Relaxed structures from a DFT study of Cu on Ti's site in TiO2 (I41/amd)

They can include metastable forms and reference structures, such as a clean host or a free molecule. Learned potentials proposed many of the starting structures, and made any amorphous part.

A periodic cell (CuO96Ti47, charge -2, atomic moments summing to 1 μB), relaxed in r2SCAN:
144
Lattice="0 -7.5551 9.58 0 7.5551 9.58 -11.3326 -7.5551 0" pbc="T T T"
O -3.779 -2.828 0.794
Ti -7.616 -4.723 1.226
Ti -0.001 -0.888 1.17
O -5.667 -4.72 1.605
O -1.891 -0.938 1.606
O -7.541 -4.721 3.196
O -3.776 -4.72 3.187
O -3.78 -0.946 3.184
O 0 -0.911 3.189
Ti -9.45 -8.489 3.594
Ti -9.497 -4.719 3.589
Ti -5.685 -4.72 3.582
Ti -5.666 -0.943 3.593
Ti -1.883 -0.938 3.595
O -9.411 -6.614 4.011
O -5.665 -6.611 4.002
O -5.661 -2.83 4.002
O -1.884 -2.83 3.994
O -1.923 0.941 4.012
O -9.431 -8.496 5.578
O -9.397 -4.721 5.624
O -5.676 -4.72 5.584
O -1.885 -4.719 5.585
O -5.667 -0.943 5.583
O -1.902 -0.944 5.579
O -1.936 2.834 5.623
Ti -9.45 -10.374 5.985
Ti -9.449 -6.593 5.988
Ti -5.669 -6.607 5.989
Ti -9.438 -2.833 5.99
Ti -5.659 -2.834 5.99
Ti -1.869 -2.832 5.988
Ti -1.896 0.948 5.991
O -11.331 -10.346 6.353
O -7.549 -6.627 6.404
O -3.783 -6.601 6.393
O -7.547 -2.817 6.403
O -3.78 -2.837 6.393
O -3.787 0.931 6.403
O 0 0.947 6.386
O -0.001 4.721 6.386
O -9.437 -10.351 7.964
O -9.44 -6.608 7.98
O -5.66 -6.597 7.981
O -1.896 -6.645 7.964
O -9.439 -2.832 7.98
O -5.66 -2.844 7.98
O -1.893 -2.795 7.963
O -1.894 0.945 7.98
O -5.673 0.957 7.98
O -1.892 4.721 7.979
Ti -11.327 -10.441 8.392
Ti -7.562 -10.395 8.385
Ti -7.555 -6.613 8.383
Ti -3.771 -6.601 8.385
Ti -0.005 -6.558 8.392
Ti -7.552 -2.835 8.384
Ti -3.767 -2.834 8.384
Ti -7.566 0.947 8.384
Ti -3.781 0.949 8.384
Ti -0.001 0.932 8.399
Ti 0.001 4.735 8.398
O -0.001 -4.721 8.486
O -7.542 -8.498 8.792
O -3.789 -8.499 8.792
O -7.55 -4.724 8.79
O -3.741 -4.718 8.79
O -7.542 -0.948 8.792
O -3.79 -0.939 8.792
O 0.001 -0.929 8.781
O -3.782 2.837 8.79
O 0 2.834 8.79
O -0.001 6.598 8.78
O -11.331 -10.384 10.326
O -0.001 -6.613 10.326
O -7.557 -10.389 10.371
O -7.555 -6.613 10.374
O -3.778 -6.607 10.371
O -7.555 -2.832 10.373
O -3.775 -2.83 10.371
O -7.558 0.944 10.371
O -3.779 0.945 10.373
O -0.001 0.945 10.372
O -0.001 4.724 10.371
Ti 0 -0.998 10.75
Ti -7.559 -8.504 10.779
Ti -3.775 -8.492 10.779
Ti -7.54 -4.723 10.783
Ti -3.716 -4.718 10.807
Cu 0.001 -4.72 10.778
Ti -7.559 -0.941 10.778
Ti -3.774 -0.946 10.778
Ti -3.793 2.836 10.782
Ti 0 2.835 10.771
O -9.44 -12.277 11.232
O -9.442 -8.502 11.186
O -5.667 -8.498 11.187
O -9.442 -4.721 11.187
O -5.666 -4.72 11.184
O -1.891 -4.722 11.231
O -9.442 -0.939 11.186
O -5.667 -0.944 11.186
O -1.891 -0.948 11.186
O -1.892 2.835 11.187
O -7.552 -8.496 12.764
O -7.557 -4.721 12.767
O -3.792 -4.719 12.776
O 0 -0.976 12.769
O -7.553 -0.947 12.764
O -3.78 -0.938 12.764
O 0 2.834 12.769
O 0 -4.719 13.069
Ti -9.45 -8.503 13.175
Ti -9.445 -4.719 13.169
Ti -5.647 -4.72 13.161
Ti -1.834 -4.724 13.169
Ti -1.883 -0.953 13.174
Ti -5.667 -0.943 13.173
Ti -1.887 2.832 13.169
O -9.41 -10.382 13.592
O -9.448 -6.611 13.574
O -5.67 -6.61 13.581
O -9.446 -2.828 13.574
O -5.667 -2.83 13.581
O -1.922 -2.828 13.591
O -1.886 0.942 13.575
O -9.432 -8.498 15.159
O -9.448 -4.722 15.164
O -5.659 -4.72 15.164
O -5.667 -0.943 15.163
O -1.903 -0.945 15.158
Ti -9.465 -6.608 15.568
Ti -5.675 -6.606 15.569
Ti -5.665 -2.834 15.569
Ti -1.885 -2.848 15.567
Ti -1.884 0.934 15.566
O -0.002 0.904 15.934
O -7.554 -6.604 15.973
O -7.55 -2.84 15.973
O -3.784 -2.815 15.984
O -9.439 -6.645 17.544
O -5.673 -2.844 17.561
Ti -3.778 -2.829 17.963
O -7.59 -4.724 18.37

A periodic cell (CuO96Ti47, atomic moments summing to 1 μB), relaxed in r2SCAN:
144
Lattice="0 -7.5551 9.58 0 7.5551 9.58 -11.3326 -7.5551 0" pbc="T T T"
O -3.779 -2.833 0.786
Ti -7.554 -4.726 1.166
Ti 0.001 -0.944 1.225
O -5.666 -4.721 1.599
O -1.894 -0.958 1.61
O -11.331 -8.507 3.193
O -7.561 -4.725 3.174
O -3.78 -4.722 3.185
O -3.779 -0.946 3.186
Ti -9.424 -4.722 3.543
Ti -9.437 -8.499 3.595
Ti -5.662 -4.722 3.588
Ti -5.665 -0.944 3.59
Ti -1.893 -0.947 3.594
O -9.448 -6.608 3.988
O -5.668 -6.609 3.997
O -5.67 -2.835 3.996
O -1.888 -2.837 4.002
O -1.881 0.945 3.989
O -9.453 -8.497 5.583
O -9.483 -4.721 5.558
O -5.664 -4.722 5.576
O -1.892 -4.723 5.583
O -5.666 -0.945 5.579
O -1.88 -0.945 5.582
O -1.851 2.832 5.557
Ti -9.451 -10.387 5.994
Ti -9.448 -6.603 5.978
Ti -5.664 -6.611 5.986
Ti -9.448 -2.837 5.977
Ti -5.665 -2.834 5.985
Ti -1.881 -2.836 5.992
Ti -1.883 0.948 5.977
O -7.558 -6.6 6.386
O -3.774 -6.613 6.393
O 0 -2.863 6.414
O -7.558 -2.844 6.387
O -3.775 -2.829 6.393
O 0.001 0.942 6.395
O -3.773 0.956 6.387
O 0.001 4.724 6.395
O -9.447 -10.396 7.983
O -9.447 -6.609 7.97
O -5.668 -6.614 7.97
O -1.885 -6.605 7.983
O -9.447 -2.837 7.971
O -5.668 -2.831 7.97
O -1.887 -2.839 7.982
O -5.663 0.94 7.971
O -1.885 0.946 7.971
O -1.885 4.718 7.97
Ti -11.33 -14.187 8.429
Ti -7.556 -10.386 8.378
Ti -7.558 -6.612 8.377
Ti -3.775 -6.614 8.378
Ti -7.558 -2.838 8.377
Ti -3.777 -2.823 8.378
Ti -0.002 -2.812 8.429
Ti -7.555 0.934 8.378
Ti -3.773 0.949 8.377
Ti 0 0.949 8.383
Ti 0.001 4.716 8.383
O -11.331 -8.503 8.795
O -7.559 -8.499 8.782
O -3.771 -8.501 8.782
O -11.331 -4.723 8.79
O -7.554 -4.725 8.786
O -3.783 -4.719 8.778
O -7.558 -0.952 8.783
O -3.771 -0.938 8.783
O -3.776 2.836 8.787
O 0.001 6.614 8.794
O -11.329 -12.277 8.903
O -11.328 -14.187 10.387
O -7.538 -10.384 10.361
O -7.554 -6.612 10.365
O -3.795 -6.616 10.361
O -7.553 -2.839 10.366
O -3.79 -2.823 10.361
O -0.006 -2.813 10.387
O -7.543 0.933 10.361
O -3.78 0.949 10.366
O 0 0.944 10.371
O 0 4.72 10.371
Ti -3.777 -4.718 10.745
Ti -11.331 -8.5 10.805
Ti -7.552 -8.5 10.774
Ti -3.779 -8.5 10.774
Ti -11.331 -4.722 10.784
Ti -7.554 -4.726 10.774
Cu -0.001 -4.721 10.776
Ti -7.553 -0.952 10.775
Ti -3.778 -0.938 10.775
Ti -3.776 2.836 10.774
O -9.424 -12.273 11.165
O -9.436 -8.486 11.19
O -5.665 -8.499 11.183
O -9.442 -4.721 11.188
O -5.665 -4.722 11.179
O -1.908 -4.726 11.166
O -9.435 -0.964 11.192
O -5.665 -0.944 11.184
O -1.895 -0.924 11.193
O -1.888 2.833 11.188
O -11.331 -12.275 12.649
O -7.551 -8.499 12.766
O -11.331 -4.722 12.77
O -7.551 -4.723 12.764
O -3.77 -4.719 12.754
O -7.551 -0.945 12.767
O -3.779 -0.945 12.767
O 0.001 -0.938 12.773
Ti -1.907 -4.721 13.124
Ti -9.437 -8.497 13.175
Ti -9.442 -4.719 13.177
Ti -5.668 -4.722 13.168
Ti -5.665 -0.945 13.171
Ti -1.893 -0.944 13.175
Ti -1.889 2.831 13.176
O -9.447 -10.388 13.569
O -9.44 -6.607 13.583
O -5.659 -6.609 13.576
O -9.441 -2.834 13.583
O -5.661 -2.835 13.577
O -1.881 -2.835 13.568
O -1.888 0.945 13.583
O -9.453 -8.499 15.163
O -9.442 -4.72 15.164
O -5.669 -4.722 15.156
O -5.666 -0.945 15.16
O -1.88 -0.947 15.163
Ti -9.45 -6.607 15.573
Ti -5.667 -6.61 15.566
Ti -5.667 -2.834 15.566
Ti -1.883 -2.841 15.558
Ti -1.88 0.944 15.574
O -11.331 -6.578 15.994
O -7.557 -6.614 15.973
O -7.558 -2.83 15.972
O -3.773 -2.844 15.967
O -9.445 -6.607 17.563
O -5.663 -2.832 17.55
Ti -3.774 -2.832 17.957
O -7.548 -4.726 18.358

A periodic cell (CuO96Ti47, charge +2, atomic moments summing to 0.9 μB), relaxed in r2SCAN:
144
Lattice="0 -7.5551 9.58 0 7.5551 9.58 -11.3326 -7.5551 0" pbc="T T T"
O -3.721 -2.82 0.811
Ti -7.565 -4.718 1.205
O -5.69 -4.707 1.584
O -1.836 -0.809 1.607
O -7.548 -4.738 3.188
O -3.794 -4.727 3.18
O -3.763 -0.96 3.175
O -0.001 -1.035 3.249
Ti -9.426 -8.486 3.63
Ti -5.66 -4.729 3.601
Ti -5.662 -0.962 3.587
Ti -1.907 -0.931 3.627
Ti -9.387 -4.727 3.667
O -9.44 -6.618 4.041
O -5.678 -6.624 3.997
O -5.661 -2.843 4.003
O -1.917 -2.845 3.982
O -1.894 0.934 4.039
O -9.432 -8.512 5.597
O -9.443 -4.719 5.645
O -5.686 -4.732 5.574
O -1.861 -4.747 5.569
O -5.658 -0.958 5.58
O -1.901 -0.958 5.596
O -1.887 2.833 5.642
Ti -9.453 -10.415 5.973
Ti -9.438 -6.625 6.016
Ti -5.701 -6.624 5.973
Ti -1.885 -2.856 5.968
Ti -9.412 -2.827 6.009
Ti -5.654 -2.844 5.992
Ti -5.63 0.929 5.971
Ti -1.893 0.934 6.012
O -0.002 -2.823 6.339
O -7.558 -6.627 6.406
O -3.805 -6.599 6.378
O -3.775 -2.868 6.395
O -7.545 -2.844 6.424
O -3.775 0.928 6.405
O 0 0.941 6.403
O 0 4.771 6.432
O -1.876 -6.663 7.91
O -9.466 -10.417 7.959
O -9.44 -6.573 7.995
O -5.661 -6.602 7.981
O -9.448 -2.8 8.008
O -5.653 -2.837 7.993
O -1.873 -2.846 7.957
O -5.672 0.95 7.98
O -1.895 0.979 7.995
O -1.884 4.758 8.006
Ti -0.004 -2.612 8.345
Ti -7.568 -10.394 8.381
Ti -7.549 -6.612 8.402
Ti -3.792 -6.606 8.383
O -0.032 -4.798 8.37
Ti -11.33 -2.871 8.362
Ti -7.54 -2.829 8.399
Ti -3.767 -2.834 8.382
Ti -7.541 0.945 8.381
Ti -3.783 0.948 8.402
Ti -0.003 1.023 8.354
O -11.33 -8.41 8.731
O -7.573 -8.506 8.785
O -3.781 -8.491 8.793
O -7.544 -4.716 8.8
O -3.721 -4.727 8.792
O -7.556 -0.937 8.792
O -3.767 -0.947 8.785
O -3.79 2.842 8.801
O -0.001 2.86 8.816
O -11.329 -0.939 8.951
O -11.296 -13.031 9.505
O -0.004 -2.812 10.208
O -7.58 -10.399 10.373
O -7.536 -6.615 10.375
O -3.768 -6.598 10.364
O -7.612 -2.822 10.391
O -3.749 -2.842 10.372
O -3.795 0.943 10.376
O -0.002 0.91 10.369
O -7.566 0.955 10.365
O -11.33 -2.926 10.461
Ti -7.542 -8.506 10.773
Ti -3.762 -8.484 10.777
Ti -7.543 -4.72 10.771
Ti -3.764 -4.715 10.783
Ti -0.002 -1.022 10.79
Ti -7.573 -0.932 10.778
Ti -3.791 -0.947 10.772
Ti -3.788 2.839 10.773
Ti -11.331 -1.221 10.899
Ti -0.002 2.691 10.855
Cu -11.33 -12.196 11.19
O -9.441 -8.515 11.179
O -5.647 -8.508 11.172
O -9.436 -4.756 11.191
O -5.641 -4.704 11.161
O -5.685 -0.953 11.172
O -1.893 -0.959 11.178
O -9.496 -0.808 11.187
O -1.896 2.8 11.192
O -9.513 -12.314 11.307
O -1.815 -4.773 11.3
O -7.538 -8.516 12.751
O -7.537 -4.729 12.759
O -3.783 -4.738 12.764
O -7.57 -0.959 12.755
O -3.795 -0.961 12.751
O -0.001 -1.009 12.76
O 0 2.789 12.789
O 0 -4.657 12.999
Ti -9.428 -8.532 13.152
Ti -9.423 -4.717 13.161
Ti -5.671 -4.727 13.179
Ti -1.944 -4.726 13.241
Ti -5.67 -0.962 13.167
Ti -1.907 -0.978 13.155
Ti -1.909 2.835 13.163
O -9.398 -6.629 13.539
O -1.935 0.923 13.539
O -9.386 -10.393 13.609
O -5.654 -6.624 13.575
O -9.417 -2.842 13.561
O -5.673 -2.842 13.582
O -1.948 -2.841 13.606
O -9.376 -8.514 15.15
O -9.468 -4.743 15.149
O -1.954 -0.962 15.148
O -5.648 -4.731 15.152
O -5.673 -0.958 15.16
Ti -9.34 -6.631 15.481
Ti -1.989 0.926 15.483
Ti -5.679 -2.844 15.573
Ti -1.92 -2.827 15.59
O 0 0.752 15.779
O -7.526 -6.601 15.956
O -7.559 -2.863 15.978
O -3.788 -2.846 16.004
O -9.458 -6.656 17.485
O -5.68 -2.839 17.573
Ti 0 0.65 17.594
Ti -3.793 -2.825 17.979
O -7.61 -4.73 18.375

A periodic cell (CuO48Ti23, charge +3), relaxed in HSE06:
72
Lattice="0 0 9.58 -7.5551 7.5551 0 -9.4438 -1.8888 4.79" pbc="T T T"
Ti -3.864 2.856 1.148
Ti -7.545 6.37 1.285
O -5.694 2.84 1.613
O -9.407 6.739 1.61
O -7.578 2.752 3.183
O -3.775 2.847 3.16
O -7.553 6.525 3.21
O -11.309 6.599 3.152
Ti -5.644 -0.96 3.578
Ti -5.716 2.83 3.59
Ti -9.494 2.905 3.627
Ti -9.443 6.66 3.595
O -5.584 0.942 3.974
O -1.809 0.968 4.002
O -13.225 4.733 4.006
O -9.458 4.716 4.025
O -5.66 4.699 4.033
O -9.651 0.91 4.155
O -5.663 -0.942 5.562
O -13.224 2.837 5.561
O -5.788 2.796 5.575
O -9.356 2.874 5.563
O -9.448 6.637 5.57
O -8.785 -0.633 5.918
Ti -5.427 0.933 5.899
Ti -1.819 0.998 5.947
Cu -9.6 1.099 5.987
Ti -13.216 4.717 5.988
Ti -5.674 4.676 5.996
Ti -9.467 4.807 6.035
O -7.872 0.281 6.061
O -11.376 0.859 6.411
O -3.728 0.981 6.361
O -15.114 4.72 6.411
O -11.336 4.722 6.413
O -7.559 4.764 6.445
O -5.862 0.951 7.758
O -9.413 1.156 7.819
O -1.919 0.948 7.964
O -13.233 4.727 7.965
O -9.445 4.794 7.986
O -5.689 4.776 7.987
Ti -11.407 0.997 8.346
Ti -3.728 0.943 8.409
Ti -15.096 4.697 8.397
Ti -11.351 4.733 8.391
Ti -7.553 4.672 8.356
Ti -7.586 0.92 8.457
O -7.618 -0.96 8.803
O -3.851 2.833 8.778
O -11.358 2.855 8.802
O -7.559 2.861 8.803
O -11.387 6.633 8.779
O -7.564 6.801 9.004
O -7.57 0.929 10.319
O -3.819 0.949 10.32
O -11.302 0.958 10.341
O -15.102 4.71 10.377
O -11.296 4.743 10.365
O -7.596 4.671 10.406
Ti -7.472 -1.029 10.777
Ti -7.607 2.761 10.816
Ti -11.349 2.851 10.778
Ti -11.287 6.618 10.77
O -5.655 -0.95 11.178
O -9.43 -0.933 11.237
O -13.243 2.796 11.191
O -9.459 2.801 11.215
O -7.54 -0.887 12.751
O -11.354 2.855 12.753
Ti -9.422 -0.916 13.097
Ti -13.232 2.853 13.164

A periodic cell (CuO48Ti23, charge +2, net moment 1 μB), relaxed in HSE06:
72
Lattice="0 0 9.58 -7.5551 7.5551 0 -9.4438 -1.8888 4.79" pbc="T T T"
Ti -3.791 2.836 1.232
Ti -7.541 6.292 1.303
O -5.658 2.785 1.635
O -9.38 6.737 1.597
O -7.571 2.777 3.2
O -3.799 2.823 3.199
O -11.316 6.627 3.167
O -7.542 6.576 3.215
Ti -5.634 -0.963 3.605
Ti -5.686 2.812 3.614
Ti -9.459 3.097 3.604
Ti -9.441 6.739 3.6
O -9.419 4.836 3.942
O -5.692 0.917 4.038
O -1.912 0.992 4.023
O -13.196 4.719 4.027
O -5.674 4.684 4.019
O -9.411 0.202 4.728
O -9.445 2.926 5.436
O -9.524 6.623 5.547
O -5.691 -0.95 5.585
O -13.244 2.822 5.601
O -5.72 2.805 5.597
Ti -5.702 0.919 6.001
Ti -1.995 0.948 5.966
Ti -13.214 4.714 6
Ti -9.461 4.719 5.999
Ti -5.641 4.675 6.01
Cu -9.453 1.044 6.428
O -3.827 0.96 6.392
O -11.334 4.73 6.421
O -15.144 4.756 6.399
O -7.553 4.751 6.448
O -7.639 0.899 6.541
O -11.263 0.954 6.546
O -1.882 0.888 7.921
O -5.651 0.932 7.989
O -13.225 4.703 7.959
O -9.439 4.673 7.974
O -5.669 4.707 7.995
O -9.446 1.039 8.208
Ti -7.494 0.894 8.435
Ti -3.778 0.957 8.409
Ti -7.545 4.599 8.361
Ti -15.086 4.678 8.393
Ti -11.333 4.739 8.4
Ti -11.405 1.02 8.454
O -7.505 -0.983 8.811
O -7.487 2.804 8.848
O -3.726 2.831 8.824
O -11.325 6.615 8.806
O -11.411 2.868 8.854
O -7.557 6.583 8.947
O -11.328 0.949 10.426
O -7.582 0.871 10.416
O -3.759 0.959 10.361
O -15.031 4.667 10.356
O -11.284 4.749 10.391
O -7.571 4.606 10.451
Ti -7.438 -1.037 10.749
Ti -7.578 2.673 10.849
Ti -11.322 2.849 10.816
Ti -11.276 6.616 10.776
O -9.44 -1.161 11.059
O -5.628 -0.942 11.195
O -13.223 2.804 11.232
O -9.447 2.827 11.184
O -7.559 -1.027 12.72
Ti -9.435 -1.266 12.842
O -11.325 2.871 12.783
O -9.502 0.86 13.201
Ti -13.215 2.828 13.197

A periodic cell (CuO48Ti23, charge +1), relaxed in HSE06:
72
Lattice="0 0 9.58 -7.5551 7.5551 0 -9.4438 -1.8888 4.79" pbc="T T T"
Ti -3.769 2.822 1.221
Ti -7.552 6.325 1.277
O -5.645 2.794 1.621
O -9.394 6.723 1.599
O -7.547 2.838 3.185
O -3.793 2.829 3.189
O -11.32 6.605 3.163
O -7.546 6.583 3.21
Ti -5.653 -0.965 3.588
Ti -5.68 2.82 3.604
Ti -9.459 2.957 3.632
Ti -9.447 6.676 3.61
O -5.701 0.919 4.021
O -1.912 0.969 4.013
O -13.204 4.716 4.029
O -5.654 4.699 4.017
O -9.421 4.776 3.954
O -9.325 0.127 4.799
O -9.449 2.895 5.469
O -9.499 6.611 5.543
O -5.691 -0.951 5.574
O -13.226 2.819 5.594
O -5.724 2.811 5.583
Ti -5.703 0.915 5.99
Ti -1.974 0.933 5.952
Ti -13.215 4.713 5.995
Ti -9.458 4.682 5.971
Ti -5.646 4.686 5.998
Cu -9.447 0.919 6.416
O -3.833 0.954 6.374
O -11.333 4.726 6.413
O -7.556 4.745 6.441
O -15.141 4.757 6.397
O -11.267 0.89 6.535
O -7.624 0.89 6.55
O -1.914 0.838 7.904
O -5.65 0.948 7.98
O -13.226 4.71 7.953
O -9.438 4.693 7.974
O -5.674 4.732 7.99
O -9.445 1.065 8.197
Ti -7.495 0.923 8.433
Ti -11.389 0.998 8.448
Ti -3.774 0.951 8.391
Ti -7.551 4.646 8.36
Ti -15.095 4.698 8.386
Ti -11.328 4.733 8.391
O -7.517 -0.966 8.798
O -7.489 2.835 8.842
O -3.722 2.831 8.808
O -11.408 2.862 8.839
O -11.347 6.606 8.802
O -7.557 6.647 8.966
O -3.764 0.953 10.347
O -11.359 0.948 10.411
O -7.544 0.897 10.412
O -7.583 4.633 10.438
O -15.069 4.684 10.351
O -11.275 4.74 10.381
Ti -7.467 -1.019 10.752
Ti -7.569 2.698 10.843
Ti -11.318 2.842 10.81
Ti -11.288 6.61 10.771
O -9.447 -1.038 11.078
O -5.628 -0.941 11.177
O -13.234 2.811 11.218
O -9.446 2.792 11.184
O -7.534 -1.064 12.686
O -11.341 2.908 12.763
Ti -9.452 -1.107 12.91
O -9.516 0.884 13.195
Ti -13.213 2.829 13.188

A periodic cell (CuO48Ti23, net moment 1 μB), relaxed in HSE06:
72
Lattice="0 0 9.58 -7.5551 7.5551 0 -9.4438 -1.8888 4.79" pbc="T T T"
Ti -3.787 2.829 1.164
Ti -7.56 6.608 1.23
O -5.676 2.829 1.61
O -9.457 6.606 1.627
O -7.556 2.825 3.181
O -3.779 2.837 3.162
O -11.337 6.604 3.177
O -7.559 6.606 3.179
Ti -5.675 -0.95 3.592
Ti -9.445 2.87 3.644
Ti -5.681 2.85 3.587
Ti -9.46 6.624 3.599
O -5.659 0.948 4.006
O -1.884 0.946 4.005
O -13.216 4.72 4.006
O -9.441 4.722 4.023
O -5.664 4.727 4.008
O -9.439 0.944 4.134
O -9.441 -0.974 5.587
O -5.668 -0.947 5.561
O -13.229 2.837 5.561
O -5.657 2.846 5.558
O -9.456 2.861 5.587
O -9.438 6.621 5.575
Cu -9.445 0.946 5.989
Ti -5.66 0.948 5.953
Ti -1.876 0.957 5.988
Ti -13.221 4.721 5.987
Ti -9.438 4.73 6.02
Ti -5.662 4.727 5.988
O -11.358 0.935 6.39
O -7.53 0.962 6.39
O -3.771 0.955 6.402
O -15.106 4.713 6.415
O -11.339 4.741 6.416
O -7.546 4.736 6.416
O -9.443 0.94 7.843
O -5.662 0.93 7.954
O -1.884 0.941 7.972
O -13.219 4.715 7.97
O -9.437 4.713 7.969
O -5.659 4.715 7.966
Ti -11.373 0.946 8.333
Ti -7.513 0.94 8.332
Ti -3.764 0.928 8.377
Ti -15.106 4.73 8.383
Ti -11.337 4.711 8.385
Ti -7.54 4.707 8.39
O -7.556 -0.942 8.79
O -11.319 2.826 8.792
O -7.547 2.828 8.794
O -3.774 2.827 8.795
O -11.324 6.602 8.798
O -7.548 6.607 8.81
O -11.317 0.946 10.335
O -7.587 0.944 10.332
O -3.795 0.935 10.349
O -15.12 4.732 10.36
O -11.336 4.714 10.36
O -7.57 4.714 10.362
Ti -7.567 -0.932 10.777
Ti -11.32 2.82 10.777
Ti -7.568 2.82 10.774
Ti -11.338 6.606 10.776
O -9.445 -0.913 11.223
O -5.677 -0.935 11.195
O -13.215 2.837 11.196
O -9.446 2.815 11.222
O -7.557 -0.944 12.762
O -11.327 2.82 12.761
Ti -9.44 -0.984 13.223
Ti -13.21 2.838 13.17

A periodic cell (CuO48Ti23, charge -1, net moment 2 μB), relaxed in HSE06:
72
Lattice="0 0 9.58 -7.5551 7.5551 0 -9.4438 -1.8888 4.79" pbc="T T T"
Ti -3.751 2.827 1.193
Ti -7.561 6.639 1.202
O -5.671 2.837 1.617
O -9.454 6.606 1.621
O -7.552 2.837 3.175
O -3.782 2.833 3.175
O -11.336 6.605 3.176
O -7.555 6.616 3.175
Ti -5.674 -0.944 3.591
Ti -9.438 2.816 3.632
Ti -5.663 2.841 3.582
Ti -9.45 6.605 3.603
O -9.441 0.943 3.999
O -5.668 0.945 4.009
O -1.898 0.942 4.01
O -13.217 4.72 4.008
O -9.44 4.726 4.008
O -5.663 4.726 4.009
O -9.446 -0.975 5.571
O -5.668 -0.948 5.563
O -13.229 2.838 5.564
O -5.659 2.843 5.565
O -9.449 2.863 5.571
O -9.444 6.614 5.569
Cu -9.446 0.946 5.989
Ti -5.695 0.949 5.982
Ti -1.889 0.945 5.988
Ti -13.221 4.721 5.987
Ti -9.437 4.695 5.992
Ti -5.663 4.724 5.987
O -11.363 0.94 6.405
O -3.775 0.948 6.409
O -7.525 0.954 6.405
O -15.107 4.717 6.413
O -11.339 4.736 6.413
O -7.548 4.737 6.41
O -9.443 0.941 7.977
O -5.659 0.936 7.966
O -1.889 0.932 7.965
O -13.219 4.716 7.967
O -9.44 4.705 7.964
O -5.659 4.714 7.966
Ti -11.316 0.937 8.345
Ti -7.569 0.949 8.345
Ti -3.78 0.935 8.373
Ti -15.109 4.731 8.385
Ti -11.332 4.711 8.385
Ti -7.547 4.726 8.393
O -7.544 -0.947 8.799
O -11.334 2.833 8.8
O -7.538 2.833 8.8
O -3.765 2.83 8.8
O -11.324 6.604 8.798
O -7.55 6.604 8.798
O -11.332 0.946 10.357
O -7.565 0.944 10.357
O -3.795 0.937 10.356
O -15.114 4.725 10.358
O -11.339 4.721 10.358
O -7.563 4.719 10.357
Ti -7.571 -0.928 10.777
Ti -11.317 2.817 10.777
Ti -7.556 2.833 10.775
Ti -11.336 6.609 10.776
O -9.444 -0.934 11.199
O -5.67 -0.941 11.198
O -13.221 2.84 11.197
O -9.446 2.831 11.199
O -7.553 -0.955 12.754
O -11.332 2.833 12.754
Ti -9.447 -0.93 13.211
Ti -13.212 2.832 13.17

A periodic cell (CuO48Ti23, charge -2, net moment 1 μB), relaxed in HSE06:
72
Lattice="0 0 9.58 -7.5551 7.5551 0 -9.4438 -1.8888 4.79" pbc="T T T"
Ti -3.721 2.831 1.228
Ti -7.559 6.668 1.166
O -5.661 2.842 1.621
O -9.444 6.615 1.612
O -3.803 2.825 3.197
O -7.555 2.862 3.163
O -11.334 6.612 3.176
O -7.55 6.646 3.171
Ti -5.668 -0.94 3.589
Ti -9.434 2.771 3.58
Ti -5.651 2.827 3.58
Ti -9.437 6.594 3.605
O -9.443 0.943 3.701
O -5.699 0.939 4.015
O -1.919 0.945 4.021
O -13.218 4.721 4.015
O -9.434 4.747 3.988
O -5.668 4.723 4.009
O -9.443 -0.971 5.507
O -9.448 2.859 5.507
O -5.674 -0.947 5.571
O -13.222 2.836 5.572
O -5.674 2.834 5.573
O -9.456 6.607 5.564
Cu -9.445 0.945 5.994
Ti -5.723 0.949 6.018
Ti -1.908 0.927 5.989
Ti -13.222 4.722 5.988
Ti -9.442 4.665 5.955
Ti -5.668 4.723 5.987
O -3.783 0.939 6.411
O -15.107 4.727 6.404
O -11.336 4.724 6.404
O -7.555 4.726 6.402
O -11.357 0.945 6.468
O -7.531 0.946 6.468
O -5.64 0.948 7.987
O -1.889 0.91 7.953
O -13.221 4.718 7.96
O -9.448 4.677 7.96
O -5.665 4.71 7.965
O -9.443 0.943 8.276
Ti -11.274 0.933 8.395
Ti -3.792 0.947 8.372
Ti -7.61 0.953 8.396
Ti -15.115 4.725 8.386
Ti -11.327 4.715 8.386
Ti -7.561 4.735 8.392
O -7.516 -0.954 8.81
O -11.365 2.842 8.81
O -7.52 2.833 8.812
O -3.735 2.838 8.806
O -11.322 6.609 8.8
O -7.56 6.584 8.778
O -11.368 0.948 10.408
O -7.524 0.941 10.409
O -3.78 0.943 10.363
O -15.106 4.711 10.354
O -11.344 4.732 10.354
O -7.547 4.726 10.354
Ti -7.571 -0.926 10.778
Ti -11.318 2.818 10.778
Ti -7.539 2.854 10.777
Ti -11.331 6.611 10.779
O -9.44 -0.974 11.146
O -9.447 2.867 11.146
O -5.656 -0.948 11.201
O -13.232 2.843 11.2
O -7.546 -0.982 12.744
O -11.342 2.864 12.744
Ti -9.452 -0.89 13.159
Ti -13.218 2.826 13.169
